Relaxed structures from a DFT study of interstitial N in MgAl2O4 (Fd-3m)

They can include metastable forms and reference structures, such as a clean host or a free molecule. Learned potentials proposed many of the starting structures, and made any amorphous part.

A periodic cell (Al24Mg12NO48, atomic moments summing to 0.7 μB), relaxed in r2SCAN:
85
Lattice="-8.0847 -4.0424 4.0424 -4.0424 4.0424 8.0847 -4.0424 8.0847 -4.0424" pbc="T T T"
Al -2.046 4.059 -2.016
Al -6.071 8.112 -1.97
Al -4.003 6.135 -1.877
O -5.914 6.207 -1.877
O -9.878 4.012 -0.101
Al -2.056 2.037 0.016
Al -8.024 4.076 -0.016
Al -6.065 6.096 0.045
O -4.153 6.199 -0.025
O -5.989 7.995 -0.037
O -3.96 1.924 0.129
O -6.136 4.178 0.129
O -7.944 5.957 0.103
Mg -7.06 1.003 1.038
Mg -11.18 4.985 0.972
Mg -7.118 9.122 1.098
O -3.943 0.114 1.938
O -2.153 1.93 1.936
O -7.957 4.149 1.915
O -10.175 1.914 1.981
Al -4.053 2.022 2.049
Al -6.057 4.056 2.042
Al -8.124 6.031 1.995
O -6.186 5.96 1.95
O -8.229 -0.113 2.113
O -5.96 2.14 2.143
O -10.04 6.104 2.108
O -8.251 7.884 2.074
O -4.157 3.933 2.158
O -12.249 4.01 2.274
Mg -5.051 -1.023 3.052
Mg -9.092 3.08 3.06
Mg -5.084 7.103 3.066
N -8.543 9.756 3.709
O -8.235 -1.918 3.92
O -10.039 -0.115 3.929
O -8.226 6.13 3.925
O -10.089 7.87 3.899
Al -8.122 -0.009 4.031
Al -6.103 1.999 4.024
O -4.172 2.128 3.959
O -5.963 3.929 3.959
Al -10.16 6.023 4.029
Al -8.138 7.971 4.021
O -6.223 0.082 4.124
O -8.03 1.893 4.126
Al -4.045 4.044 4.054
Al -12.167 4.076 4.129
O -6.232 8.279 4.149
O -10.238 4.146 4.199
O -12.052 5.954 4.207
O -7.766 10.686 4.368
Mg -7.109 5.05 5.043
Mg -11.039 9.126 5.027
Mg -11.113 1.004 5.094
O -8.029 0.084 5.932
O -6.275 1.884 5.866
O -3.929 4.183 5.949
O -8.004 8.272 5.929
Al -6.114 -0.043 6.037
Al -8.124 2.001 6.048
O -12.023 4.179 6.018
O -10.201 5.956 5.966
Al -10.11 4.054 6.097
Al -12.108 6.096 6.085
Al -14.125 8.109 6.081
O -10.006 2.14 6.195
O -8.189 3.928 6.192
O -14.034 6.208 6.234
O -5.994 6.178 6.158
O -12.189 7.997 6.161
Mg -5.304 3.208 6.863
Mg -9.1 -1.019 7.105
Mg -9.088 7.1 7.072
O -8.192 2.129 7.982
O -9.993 3.932 7.997
O -12.179 6.196 7.997
Al -10.104 2.021 8.101
Al -8.099 4.045 8.111
Al -14.032 6.136 8.148
O -10.22 0.113 8.212
O -12.027 1.925 8.193
O -6.206 4.189 8.231
O -10.222 1.927 10.001
Al -12.14 2.035 10.098

A periodic cell (Al52Mg26NO104, atomic moments summing to 0.7 μB), relaxed in r2SCAN:
183
Lattice="12.1271 4.0424 0 4.0424 0 12.1271 0 -12.1271 4.0424" pbc="T T T"
Mg 9.082 1.001 1.003
O 1.902 -2.141 1.895
O 9.981 -2.115 1.922
O 4.139 0.111 1.906
O 12.228 0.101 1.897
Al 2.013 -4.057 1.999
Al 8.07 -2.014 2.022
Al 6.049 0.006 2.025
Al 12.115 2.009 2
O 3.928 -4.163 2.113
O 6.159 -1.905 2.129
O 7.956 -0.105 2.134
O 10.203 2.119 2.113
Mg 7.082 -5.049 3.031
Mg 3.027 -1.028 3.019
Mg 11.112 -1.009 3.033
O 6.182 -8.189 3.926
O 3.93 -5.963 3.917
O 2.128 -4.166 3.908
O 7.953 -1.903 3.931
O 6.148 -0.101 3.942
O 11.999 2.113 3.907
Al 6.068 -10.1 4.043
Al 8.092 -8.081 4.028
Al 2.015 -6.064 4.034
O 12.02 -5.934 3.995
Al 4.043 -4.06 4.02
O 10.191 -4.146 3.966
Al 6.048 -2.02 4.04
Al 8.064 0.003 4.045
Al 10.094 2.01 4.026
O 10.001 -7.969 4.138
O 8.195 -6.173 4.146
Al 10.097 -6.054 4.051
Al 12.109 -4.004 4.098
O 5.954 -3.938 4.145
O 4.144 -2.164 4.123
O 1.883 0.085 4.111
O 9.979 0.103 4.148
O 8.183 1.908 4.148
O 4.158 -10.21 4.158
O 1.909 -7.961 4.173
O 12.23 -2.102 4.181
Mg 5.057 -7.071 5.046
Mg 13.109 0.978 5.017
Mg 1.015 -11.126 5.072
Mg 9.067 -3.015 5.058
Mg 5.027 1.02 5.1
O 8.189 -7.978 5.94
O 4.149 -3.959 5.933
O 9.995 1.904 5.94
O 5.953 -10.213 5.954
Al 10.096 -8.095 6.047
O 1.907 -6.162 5.961
O 9.982 -6.18 5.951
O 12.232 -3.91 5.979
Al 4.012 -2.073 6.025
O 5.938 -2.14 5.952
O 8.175 0.116 5.957
Al 14.114 4.003 6.028
Al 4.045 -10.105 6.068
Al 2.023 -8.067 6.071
Al 8.079 -6.066 6.057
Al 6.061 -4.049 6.054
O 2.103 -1.976 6.142
Al 12.118 -2.001 6.073
O 3.896 -0.212 6.102
Al 10.088 0 6.059
O 2.132 -9.984 6.164
O 3.936 -8.191 6.173
O 12.002 -8.215 6.151
O 6.174 -5.959 6.167
O 7.968 -4.153 6.171
O 10.197 -1.906 6.171
O 11.997 -0.105 6.175
Mg 7.076 -9.094 7.069
Mg 3.033 -5.054 7.072
Mg 11.086 -5.041 7.056
Mg 7.036 -0.988 7.078
O 14.171 3.814 7.936
Al 1.987 -10.124 8.045
O 3.923 -9.997 7.977
O 2.13 -8.192 7.98
O 10.2 -8.213 7.951
O 7.976 -5.952 7.968
O 6.17 -4.158 7.966
O 3.921 -1.978 7.965
O 11.991 -1.905 7.973
O 10.194 -0.112 7.972
Al 4.053 -8.082 8.076
Al 12.104 -8.1 8.056
O 12.187 -6.192 8.136
Al 6.068 -6.066 8.077
Al 8.073 -4.039 8.079
Al 10.08 -2.015 8.076
Al 4.004 -0.142 8.056
Al 12.099 -0.011 8.088
Al 14.109 1.965 8.056
O 5.964 -7.975 8.194
O 4.159 -6.167 8.184
O 9.98 -3.922 8.189
O 8.168 -2.122 8.188
O 14.016 0.079 8.195
O 5.907 0.187 8.185
O 12.207 1.876 8.195
Mg 9.111 -7.069 9.071
Mg 5.057 -3.061 9.101
Mg 13.113 -3.012 9.064
Mg 9.114 1.011 9.113
O 13.946 -6.192 9.89
O 4.17 -7.954 9.976
O 12.203 -7.997 9.958
O 5.962 -6.165 9.987
O 8.183 -3.924 9.991
O 9.982 -2.122 9.988
O 12.227 0.102 10
O 4.14 0.183 9.964
O 14.037 1.895 9.984
Al 8.095 -10.099 10.095
Al 6.09 -8.07 10.111
Al 4.047 -6.06 10.097
Al 12.095 -6.076 10.06
Al 10.101 -4.029 10.098
Al 8.071 -2.015 10.098
Al 6.059 0.022 10.108
Al 14.136 -0.013 10.105
Al 12.132 2.024 10.102
O 8.01 -8.195 10.192
O 10.213 -5.938 10.203
O 3.922 -4.164 10.211
O 12.023 -4.145 10.203
O 6.152 -1.891 10.197
O 14.251 -1.931 10.212
O 7.968 -0.107 10.208
O 10.226 2.143 10.218
O 6.178 -9.975 10.257
Mg 2.806 -8.926 10.902
Mg 11.119 -9.111 11.107
Mg 7.083 -5.059 11.117
Mg 11.101 -1.011 11.118
Mg 15.159 3.046 11.088
N 3.593 -10.482 11.779
O 8.037 -9.982 12.018
O 6.298 -8.117 12.018
O 3.925 -5.962 12.011
O 12.034 -5.943 11.996
O 10.224 -4.138 12.007
O 7.963 -1.91 12.007
O 6.161 -0.112 12.015
O 14.252 -0.115 12.012
O 12.02 2.135 12.011
Al 8.149 -8.051 12.108
Al 10.134 -6.048 12.125
Al 4.038 -4.051 12.119
Al 12.122 -4.029 12.13
Al 6.052 -2.022 12.117
Al 14.136 -2.009 12.136
Al 8.077 0.006 12.123
Al 6.193 -10.04 12.178
O 10.034 -7.96 12.226
O 8.237 -6.15 12.226
O 5.949 -3.935 12.215
O 4.141 -2.135 12.213
O 12.222 -2.116 12.241
O 9.987 0.115 12.234
O 14.018 -3.897 12.256
O 4.379 -9.56 12.444
Mg 5.034 -7.122 13.115
Mg 13.197 -7.058 13.103
Mg 9.088 -3.029 13.129
O 8.227 -7.965 14.03
O 10.014 -6.162 14.033
O 12.234 -3.924 14.044
O 6.018 -10.21 14.106
Al 10.132 -8.07 14.142
Al 8.091 -6.066 14.133
O 12.043 -8.182 14.243
O 6.168 -5.969 14.239
Al 14.15 -4.02 14.173
Al 4.095 -10.036 14.278
O 14.3 -5.926 14.265
O 3.932 -8.115 14.377
Mg 7.113 -9.048 15.192

A periodic cell (Al24Mg12NO48, charge +2, atomic moments summing to 0.8 μB), relaxed in r2SCAN:
85
Lattice="-8.0847 -4.0424 4.0424 -4.0424 4.0424 8.0847 -4.0424 8.0847 -4.0424" pbc="T T T"
Al -4.075 6.069 -2.059
O -5.982 6.164 -1.936
Al -2.042 1.997 -0.084
O -9.986 3.962 -0.086
O -4.162 6.159 -0.14
O -5.965 7.946 -0.142
O -3.968 1.907 -0.038
Al -8.077 4.042 0.01
Al -6.06 6.042 -0.04
O -7.964 5.939 0.13
O -6.138 4.141 0.158
Mg -7.085 1.01 1.02
Mg -11.162 5.061 0.984
Mg -6.45 8.516 1.62
Al -4.064 2.034 1.737
O -3.976 0.157 1.884
O -10.248 1.893 1.869
O -2.203 1.92 1.858
O -6.162 6.018 1.937
Al -2.053 -0.003 1.996
O -7.938 4.138 1.955
Al -6.054 4.052 2.047
Al -8.134 6.033 2.014
O -8.25 -0.099 2.103
O -12.272 3.936 2.099
O -10.031 6.158 2.111
O -8.259 7.989 2.074
O -5.889 2.092 2.191
O -4.117 3.86 2.208
Mg -9.183 3.048 2.991
Mg -5.05 -0.983 3.076
Mg -4.969 7.028 3.126
O -8.257 -1.925 3.915
O -10.07 -0.138 3.892
O -8.223 6.187 3.898
O -10.04 7.975 3.901
Al -8.194 -0.03 4.037
Al -6.308 1.967 4.03
O -5.863 3.836 3.971
Al -12.146 4.045 3.989
Al -10.152 6.063 4.016
Al -8.155 8.108 4.029
O -6.225 8.226 3.99
O -6.334 0.061 4.128
O -8.112 1.907 4.128
O -10.271 4.151 4.141
Al -3.994 4.199 4.082
O -12.052 5.962 4.134
O -8.009 10.013 4.122
N -4.269 1.316 4.206
O -3.415 2.152 4.276
Mg -11.137 1.001 5.037
Mg -7.1 5.031 5.008
Mg -11.149 9.108 5.018
O -8.068 0.113 5.947
O -6.23 1.889 5.901
O -12.159 4.178 5.928
O -10.254 5.942 5.926
O -7.994 8.195 5.894
Al -6.156 -0.028 6.043
Al -10.149 4.048 6.037
O -3.924 4.165 5.952
Al -6.104 8.08 6.022
Al -8.174 2.008 6.051
O -8.234 3.913 6.114
Al -12.122 6.113 6.054
O -5.965 6.171 6.095
O -10.071 2.149 6.182
O -14.022 6.236 6.199
O -12.216 8 6.189
Mg -5.088 3.024 7.03
Mg -9.147 7.107 6.988
Mg -9.162 -1.028 7.075
O -8.209 2.155 7.948
O -10.019 3.958 7.949
Al -8.105 4.029 8.001
O -12.231 6.189 7.987
Al -10.079 2.063 8.114
Al -14.167 6.117 8.092
O -10.191 0.18 8.207
O -11.978 1.948 8.242
O -6.218 4.149 8.153
O -10.21 1.948 10.026
Al -10.084 0.047 10.13
Al -12.119 2.049 10.133

A periodic cell (Al24Mg12NO48, charge +3), relaxed in HSE06:
85
Lattice="-8.0847 -4.0424 4.0424 -4.0424 4.0424 8.0847 -4.0424 8.0847 -4.0424" pbc="T T T"
O -5.959 6.128 -1.769
Al -4.072 6.089 -1.803
Al -6.024 8.048 -1.821
O -9.996 3.965 -0.077
Al -2.048 2.22 -0.045
Al -8.074 4.079 0.016
O -4.137 6.165 0.013
O -5.907 7.926 -0.027
O -3.875 1.864 0.087
Al -6.056 6.017 0.099
O -6.162 4.133 0.157
O -7.971 5.976 0.16
Mg -7.077 1.029 1.04
Mg -11.146 5.09 1.028
Mg -6.964 8.979 1.021
O -2.085 1.822 1.838
O -10.326 1.987 1.834
O -3.826 0.072 1.851
O -7.977 4.111 1.919
Al -4.009 1.994 2.035
O -6.199 5.947 1.972
Al -8.108 5.986 2.038
O -8.255 -0.058 2.103
O -5.889 2.082 2.141
O -4.114 3.871 2.147
Al -6.059 4.007 2.05
O -9.988 6.187 2.148
O -8.242 8.153 2.223
O -12.199 3.945 2.263
Mg -5.032 -1.006 3.025
Mg -9.146 3.046 3.041
Mg -5.092 7.12 3.066
O -8.265 -1.894 3.91
O -10.049 -0.012 3.901
O -5.931 3.895 3.926
O -8.195 6.106 3.929
Al -8.096 0.031 4.024
Al -6.116 1.985 4.008
Al -4.021 4.101 4.01
O -10.007 7.963 3.961
O -6.197 0.082 4.126
O -8.006 1.918 4.122
O -4.126 2.103 4.062
Al -12.1 4.054 4.133
Al -10.141 6.054 4.055
Al -8.133 7.89 4.069
O -6.298 8.328 4.114
O -10.231 4.164 4.191
O -12.053 5.971 4.198
O -8.662 10.671 4.162
Mg -11.1 1.024 5.149
Mg -7.043 4.988 5.074
Mg -11.125 9.102 5.085
O -8.018 0.103 5.936
O -6.236 1.87 5.905
O -3.916 4.24 5.904
O -8.037 8.298 5.886
O -12.046 4.211 6.005
O -10.197 5.978 5.963
Al -6.094 8.147 6.03
Al -6.126 -0.011 6.058
Al -8.101 2.03 6.063
Al -10.12 4.057 6.077
Al -12.058 6.108 6.071
O -6.013 6.264 6.135
O -9.994 2.162 6.206
Mg -4.471 2.464 6.21
O -8.229 3.947 6.19
O -12.268 7.975 6.193
O -14.28 6.242 6.275
Mg -9.108 -1.015 7.069
Mg -9.078 7.093 7.083
O -5.997 4.013 7.468
O -8.174 2.179 7.993
O -10.049 3.957 7.99
O -12.2 6.192 7.961
Al -10.116 2.03 8.09
Al -8.252 4.053 8.065
Al -13.983 6.133 8.104
O -10.202 0.134 8.183
O -12.031 1.95 8.167
N -5.491 3.471 8.422
O -10.223 1.963 9.991
Al -10.116 0.078 10.111
Al -12.151 2.065 10.077

A periodic cell (Al24Mg12NO48, charge +2, net moment 1 μB), relaxed in HSE06:
85
Lattice="-8.0847 -4.0424 4.0424 -4.0424 4.0424 8.0847 -4.0424 8.0847 -4.0424" pbc="T T T"
O -5.823 6.144 -2.213
Al -3.872 6.048 -1.84
O -9.965 3.87 -0.071
O -4.183 6.141 -0.062
O -5.968 7.885 -0.138
Al -2.033 2.074 -0.002
Al -8.021 4.047 0.02
O -3.943 1.931 0.141
O -6.123 4.191 0.137
O -7.912 5.947 0.132
Al -6.044 6.052 0.242
Mg -11.119 5.024 1
Mg -7.065 9.063 1.048
Mg -7.005 0.98 1.059
O -3.884 0.103 1.922
O -10.181 1.923 1.887
O -2.129 1.952 1.93
O -7.936 4.125 1.924
Al -10.08 -0.031 2.037
Al -2.003 0.126 2.027
Al -4.039 2.027 2.046
O -6.165 5.942 2.031
Al -10.096 8.029 2.014
O -8.194 -0.112 2.126
Al -6.042 4.008 2.093
Al -8.097 6.015 2.053
O -9.975 6.105 2.125
O -5.928 2.121 2.169
O -12.227 3.896 2.166
O -4.147 3.928 2.178
O -8.183 7.935 2.183
Mg -5.008 -1.025 3.044
Mg -9.044 3.024 3.064
Mg -5.029 7.082 3.115
O -8.196 -1.907 3.943
O -9.993 -0.088 3.928
O -9.995 7.816 3.934
O -4.118 2.109 3.959
O -5.925 3.895 3.993
Al -10.11 5.971 4.04
O -8.188 6.095 3.951
Al -8.065 -0.014 4.055
Al -6.037 1.979 4.064
Al -12.129 4.039 4.081
Al -4.008 4.025 4.069
Al -8.094 7.93 4.073
O -6.156 0.071 4.16
O -7.958 1.878 4.164
O -10.233 4.095 4.164
O -12.037 5.923 4.168
O -6.225 8.262 4.157
O -8.311 9.992 4.294
N -9.642 10.081 4.545
Mg -11.318 8.862 4.854
Mg -11.099 0.978 5.111
Mg -7.063 5.024 5.071
O -6.169 1.858 5.94
O -7.959 0.088 5.981
O -12.029 4.126 5.97
O -3.897 4.151 5.978
O -10.203 5.912 5.954
O -7.952 8.202 5.974
Al -8.087 2 6.066
Al -10.092 4.011 6.089
Al -12.089 6.025 6.072
Al -14.142 8.065 6.099
O -9.991 2.12 6.189
O -8.168 3.91 6.191
O -14.024 6.136 6.242
O -5.944 6.176 6.162
O -12.226 7.93 6.217
Mg -5.24 3.207 6.895
Mg -9.096 -1.018 7.083
Mg -9.103 7.061 7.086
O -8.221 2.133 7.98
O -9.983 3.923 7.988
O -12.128 6.157 7.994
Al -10.098 2.017 8.109
Al -8.089 4.054 8.1
Al -13.92 6.048 8.107
O -10.175 0.096 8.236
O -11.991 1.898 8.228
O -6.171 4.267 8.203
O -10.19 1.894 10.034
Al -12.093 2.025 10.127

A periodic cell (Al24Mg12NO48, charge +1, net moment 2 μB), relaxed in HSE06:
85
Lattice="-8.0847 -4.0424 4.0424 -4.0424 4.0424 8.0847 -4.0424 8.0847 -4.0424" pbc="T T T"
Al -4.044 6.044 -2.01
Al -6.056 8.078 -1.988
O -5.944 6.158 -1.902
O -9.965 3.906 -0.11
O -4.124 6.165 -0.104
O -5.927 7.958 -0.082
Al -2.04 2.051 -0.009
Al -8.046 4.029 0.025
Al -6.015 6.049 -0.005
O -3.904 1.894 0.14
O -6.128 4.156 0.121
O -7.934 5.941 0.17
Mg -11.482 4.748 0.643
Mg -7.043 1.024 1.033
Mg -7.069 9.067 1.027
O -10.574 6.327 1.578
O -3.898 0.097 1.943
O -10.231 1.91 1.893
O -2.091 1.908 1.928
O -7.857 4.117 1.939
O -6.069 5.95 1.931
Al -5.975 4.014 2.02
O -8.213 -0.082 2.102
Al -3.991 2.009 2.054
O -5.896 2.132 2.13
Al -7.866 6.016 2.064
O -8.265 7.884 2.097
O -12.234 3.905 2.159
O -4.095 3.916 2.154
N -9.867 5.58 2.249
Mg -9.113 3.06 3.011
Mg -5.037 -1.015 3.079
Mg -4.996 7.08 3.083
O -8.264 -1.859 3.859
O -10.021 -0.082 3.91
O -5.907 3.938 3.939
O -10.026 7.886 3.861
Al -8.113 0.052 4.01
Al -6.064 2.055 4.009
O -4.131 2.129 3.964
O -8.169 6.162 3.955
Al -8.093 8.076 4.03
O -6.187 0.181 4.121
O -7.985 1.957 4.138
Al -12.099 4.028 4.078
Al -4.001 4.031 4.066
O -6.201 8.192 4.123
O -7.995 10.001 4.128
O -11.954 5.941 4.191
O -10.184 4.119 4.266
Al -10.059 6.018 4.259
Mg -11.091 1.023 5.081
Mg -7.051 5.017 5.071
Mg -11.096 9.068 5.056
O -8.007 0.187 5.937
O -6.189 1.955 5.935
O -8 8.192 5.923
Al -6.106 0.149 6.02
O -12.002 4.157 5.995
O -3.907 4.163 6.011
Al -6.075 8.087 6.048
Al -8.116 2.058 6.06
Al -10.103 4.014 6.15
O -10.192 5.948 6.055
Al -12.13 6.05 6.109
O -5.976 6.193 6.147
Al -14.111 8.078 6.068
O -9.996 2.132 6.226
O -8.183 3.94 6.215
O -14.027 6.157 6.18
O -12.206 7.959 6.197
Mg -5.085 3.022 7.039
Mg -9.043 -1.015 7.087
Mg -9.04 7.08 7.126
O -8.159 2.129 7.993
O -9.969 3.918 8.03
O -12.228 6.165 8
Al -10.068 2.01 8.131
Al -8.057 4.031 8.122
Al -14.134 6.044 8.08
O -10.18 0.098 8.226
O -11.983 1.894 8.22
O -6.112 4.163 8.216
O -10.196 1.908 10.03
Al -12.133 2.051 10.084

A periodic cell (Al24Mg12NO48, net moment 1 μB), relaxed in HSE06:
85
Lattice="-8.0847 -4.0424 4.0424 -4.0424 4.0424 8.0847 -4.0424 8.0847 -4.0424" pbc="T T T"
Al -4.025 6.138 -2.019
O -5.954 6.208 -1.956
O -4.15 6.209 -0.15
O -10.01 3.969 -0.129
Al -8.081 4.03 -0.057
Al -6.043 6.046 -0.082
O -5.982 7.983 -0.149
Al -2.022 2.049 -0.008
O -6.172 4.125 0.013
O -7.985 5.963 0.029
O -3.939 1.916 0.076
Mg -7.098 1.033 0.973
Mg -11.095 5.091 1.023
Mg -7.087 9.086 1
O -6.108 5.932 1.749
O -7.961 4.14 1.827
O -3.943 0.119 1.874
O -2.148 1.924 1.881
O -10.205 1.973 1.91
Al -8.043 6.058 1.867
Al -10.108 0.048 2.025
Al -2.033 0.024 1.996
Al -4.055 2.025 1.988
Al -6.055 4.031 1.951
O -8.192 -0.078 2.127
O -5.956 2.121 2.101
O -4.156 3.923 2.099
O -12.248 3.982 2.119
O -9.93 6.172 2.193
O -8.187 7.964 2.179
Mg -5.077 -0.986 2.982
Mg -9.081 3.088 3.038
Mg -5.158 7.046 3.034
O -7.51 5.939 3.626
O -8.182 -1.886 3.939
O -9.995 -0.082 3.932
O -4.145 2.113 3.904
O -5.927 3.882 3.906
O -10.031 8.043 3.923
Al -8.088 0.016 4.035
Al -6.055 2.014 4.021
Al -4.054 4.038 4.015
Al -12.173 4.05 4.043
O -7.972 1.918 4.146
O -12.089 5.969 4.141
Al -10.243 6.104 4.085
Al -8.124 8.233 4.08
O -6.163 0.106 4.162
O -10.263 4.174 4.16
O -6.211 8.252 4.166
O -7.98 10.071 4.155
N -8.411 6.182 4.592
Mg -11.151 1.032 5.025
Mg -11.16 9.125 5.063
Mg -6.918 4.918 5.211
O -6.172 1.923 5.945
O -12.098 4.133 5.944
O -3.962 4.174 5.935
O -7.972 0.109 5.95
O -10.372 5.946 6.01
O -7.975 8.315 5.977
Al -6.063 0.019 6.071
Al -8.106 2.015 6.061
Al -10.159 4.047 6.06
Al -12.209 6.046 6.073
O -12.284 7.976 6.143
O -10.024 2.129 6.159
O -8.221 3.891 6.182
O -14.093 6.19 6.173
O -5.921 6.215 6.194
Mg -9.068 7.032 6.955
Mg -9.142 -0.985 7.051
Mg -5.059 3.054 7.068
O -8.229 2.13 7.97
O -10.026 3.933 7.961
O -12.288 6.182 7.962
Al -10.142 2.032 8.061
Al -8.111 4.045 8.067
Al -14.159 6.11 8.093
O -10.25 0.123 8.181
O -12.052 1.919 8.178
O -6.189 4.175 8.162
O -10.243 1.926 9.971
Al -10.139 0.017 10.094
Al -12.13 2.052 10.098

A periodic cell (Al24Mg12NO48, charge -1), relaxed in HSE06:
85
Lattice="-8.0847 -4.0424 4.0424 -4.0424 4.0424 8.0847 -4.0424 8.0847 -4.0424" pbc="T T T"
O -5.955 6.219 -1.963
Al -4.006 6.159 -2.018
O -4.141 6.237 -0.155
O -5.987 7.99 -0.155
O -10.015 3.969 -0.134
Al -8.076 4.025 -0.062
Al -6.03 6.031 -0.108
Al -2.025 2.041 -0.011
O -6.169 4.1 -0.021
O -7.975 5.957 0.03
O -3.941 1.909 0.076
Mg -7.112 1.033 0.967
Mg -11.089 5.092 1.024
Mg -7.09 9.082 1.006
O -6.05 5.894 1.685
O -7.949 4.127 1.809
O -3.949 0.114 1.876
O -2.148 1.924 1.885
O -10.185 2.012 1.914
Al -6.054 4.026 1.943
Al -8.015 6.068 1.896
Al -2.033 0.027 1.995
Al -10.114 0.064 2.04
Al -4.057 2.02 1.987
Al -10.1 8.098 2.049
O -8.192 -0.085 2.136
O -5.958 2.111 2.1
O -4.153 3.909 2.101
O -12.252 3.996 2.117
O -9.923 6.162 2.179
O -8.198 7.98 2.163
Mg -5.079 -0.992 2.992
Mg -9.064 3.109 3.045
Mg -5.26 7.004 3.066
O -7.352 5.984 3.545
O -8.184 -1.894 3.938
O -9.988 -0.086 3.946
O -4.146 2.103 3.903
O -5.929 3.865 3.918
O -10.096 8.068 3.911
Al -8.089 0.012 4.04
Al -6.06 2.012 4.026
Al -4.066 4.032 4.02
O -7.977 1.917 4.146
Al -12.174 4.057 4.058
O -12.07 5.958 4.147
Al -10.165 6.085 4.095
Al -8.134 8.157 4.137
O -6.17 0.103 4.163
O -10.268 4.154 4.171
O -6.19 8.283 4.206
O -7.984 10.054 4.166
N -8.379 6.35 4.55
Mg -11.17 1.034 5.016
Mg -7.016 4.985 5.14
Mg -11.171 9.132 5.069
O -7.981 0.107 5.942
O -6.183 1.919 5.942
O -3.962 4.163 5.941
O -12.123 4.121 5.967
O -10.37 5.929 6.019
Al -8.11 2.014 6.061
Al -10.173 4.039 6.063
Al -12.206 6.038 6.07
O -12.294 7.977 6.139
O -7.946 8.381 6.071
O -10.033 2.121 6.162
O -8.228 3.889 6.184
O -14.093 6.192 6.168
O -5.929 6.205 6.201
Mg -9.032 7.015 6.899
Mg -9.126 -0.994 7.062
Mg -5.066 3.036 7.07
O -8.243 2.13 7.973
O -10.033 3.928 7.965
O -12.291 6.185 7.955
Al -10.156 2.028 8.061
Al -8.114 4.041 8.064
Al -14.166 6.105 8.097
O -10.254 0.118 8.18
O -12.063 1.912 8.179
O -6.191 4.167 8.167
O -10.249 1.924 9.973
Al -10.144 0.012 10.094
Al -12.146 2.042 10.096

A periodic cell (Al24Mg12NO48, charge -2, net moment 1 μB), relaxed in HSE06:
85
Lattice="-8.0847 -4.0424 4.0424 -4.0424 4.0424 8.0847 -4.0424 8.0847 -4.0424" pbc="T T T"
Al -4.086 6.143 -2.061
Al -6.132 8.07 -1.915
O -5.977 6.178 -1.818
O -9.968 4.022 -0.153
O -4.14 6.201 -0.1
Al -1.994 1.908 0.042
Al -8.058 4.091 -0.027
Al -6.046 6.078 0.042
O -5.962 8.002 -0.044
O -3.933 1.879 0.1
O -6.146 4.171 0.115
O -7.971 5.981 0.114
Mg -7.083 1.028 0.964
Mg -11.139 5.047 1
Mg -7.066 9.146 1.095
O -2.15 1.903 1.924
O -10.252 2.047 1.895
O -7.975 4.184 1.89
O -6.18 5.957 1.908
O -4.02 0.129 1.975
Al -4.069 2.006 2.007
Al -6.06 4.057 2.014
Al -8.107 6.096 2.017
O -8.178 -0.07 2.114
O -5.97 2.146 2.102
O -4.133 3.906 2.073
O -10.043 6.195 2.103
O -8.288 7.996 2.05
O -12.273 3.987 2.18
Mg -5.12 -1.03 3.045
Mg -9.088 3.095 3.026
Mg -5.085 7.07 3.099
O -10.052 -0.196 3.777
O -4.143 2.12 3.901
O -5.935 3.929 3.885
O -8.261 6.197 3.888
O -10.028 8.021 3.887
N -6.267 8.434 3.87
O -8.168 -1.868 3.96
Al -8.103 -0.007 3.975
Al -6.067 2.043 4.016
Al -3.969 4.014 3.976
Al -10.108 6.1 4.021
Al -8.109 8.183 3.969
O -6.203 0.145 4.125
O -7.998 1.924 4.104
Al -12.123 4.06 4.072
O -10.222 4.187 4.139
O -8.076 10.197 4.124
O -11.997 5.975 4.153
Mg -11.086 0.98 4.989
Mg -7.02 5.133 5.038
O -5.896 6.736 5.026
Mg -11.078 9.185 5.02
O -3.782 4.074 5.822
O -8.005 0.144 5.898
O -6.201 1.956 5.915
O -10.197 5.994 5.943
O -8.019 8.297 5.902
Al -6.103 0.035 6.021
Al -8.098 2.059 6.01
Al -10.097 4.064 6.04
O -11.992 4.177 5.96
O -9.986 2.144 6.096
O -8.215 3.953 6.138
Al -12.103 6.103 6.064
O -13.965 6.295 6.093
O -12.179 8.05 6.15
O -5.785 5.208 6.541
Mg -9.046 -1.031 7.026
Mg -5.164 3.295 6.979
Mg -9.052 7.112 7.055
O -8.213 2.137 7.928
O -9.999 3.939 7.941
Al -10.089 2.012 8.024
Al -14.186 6.209 8.015
O -12.201 6.267 7.955
O -10.122 0.115 8.098
O -11.909 1.842 8.055
Al -8.098 4.025 8.095
O -6.277 3.964 8.436
O -10.223 1.936 9.928
Al -14.155 4.225 9.934
Al -10.045 0.067 10.018
Al -12.296 1.977 9.966
